Relaxed structures: CsLiMoS4

In CsLiMoS4, every Li atom was replaced by Cu, Ag, In or Hg. Each began in the structure of CsLiMoS4, and the atoms and the lattice relaxed within its symmetry.

CsLiMoS4 (F-43m), unstable to distortion according to a learned potential, relaxed in r2SCAN:
{"group": "F-43m", "cell": {"a": 10.415}, "sites": [["Cs", "4d", 0.25, 0.25, 0.75], ["Li", "4b", 0, 0, 0.5], ["Mo", "4c", 0.25, 0.25, 0.25], ["S", "16e", 0.1294, 0.1294, 0.3706]]}

CsCuMoS4 (F-43m), unstable to distortion according to a learned potential, relaxed in PBEsol:
{"group": "F-43m", "cell": {"a": 10.113}, "sites": [["Cs", "4d", 0.25, 0.25, 0.75], ["Cu", "4b", 0, 0, 0.5], ["Mo", "4c", 0.25, 0.25, 0.25], ["S", "16e", 0.1258, 0.1258, 0.3742]]}

CsAgMoS4 (F-43m), unstable to distortion according to a learned potential, relaxed in PBEsol:
{"group": "F-43m", "cell": {"a": 10.607}, "sites": [["Ag", "4b", 0, 0, 0.5], ["Cs", "4d", 0.25, 0.25, 0.75], ["Mo", "4c", 0.25, 0.25, 0.25], ["S", "16e", 0.1317, 0.1317, 0.3683]]}

CsInMoS4 (F-43m), unstable to distortion according to a learned potential, relaxed in PBEsol:
{"group": "F-43m", "cell": {"a": 11.437}, "sites": [["Cs", "4d", 0.25, 0.25, 0.75], ["In", "4b", 0, 0, 0.5], ["Mo", "4c", 0.25, 0.25, 0.25], ["S", "16e", 0.1395, 0.1395, 0.3605]]}

CsHgMoS4 (F-43m), unstable to distortion according to a learned potential, relaxed in PBEsol:
{"group": "F-43m", "cell": {"a": 10.984}, "sites": [["Cs", "4d", 0.25, 0.25, 0.75], ["Hg", "4b", 0, 0, 0.5], ["Mo", "4c", 0.25, 0.25, 0.25], ["S", "16e", 0.135, 0.135, 0.365]]}

CsInMoS4 (F-43m), held on the lattice of CsLiMoS4, relaxed in r2SCAN:
{"group": "F-43m", "cell": {"a": 10.416}, "sites": [["Cs", "4d", 0.25, 0.25, 0.75], ["In", "4b", 0, 0, 0.5], ["Mo", "4c", 0.25, 0.25, 0.25], ["S", "16e", 0.13, 0.13, 0.37]]}

CsInMoS4 (F-43m), held on the lattice of CsLiMoS4, relaxed in PBEsol:
{"group": "F-43m", "cell": {"a": 10.342}, "sites": [["Cs", "4d", 0.25, 0.25, 0.75], ["In", "4b", 0, 0, 0.5], ["Mo", "4c", 0.25, 0.25, 0.25], ["S", "16e", 0.13, 0.13, 0.37]]}
